Relaxed structures: FeAlF5

In FeAlF5, a fraction x of the Al atoms was replaced by Ga. Every composition used one cell of 14 atoms with 2 of these sites, and the atoms and the lattice relaxed.

FeGaF5 (C2/m), spin-polarized, relaxed in PBE (VASP):
{"group": "C2/m", "cell": {"a": 8.575, "b": 6.4, "c": 3.776, "beta": 116.11}, "sites": [["F", "2b", 0, 0.5, 0], ["F", "4h", 0, 0.2002, 0.5], ["F", "4i", 0.2498, 0, 0.2498], ["Fe", "2a", 0, 0, 0], ["Ga", "2d", 0, 0.5, 0.5]]}
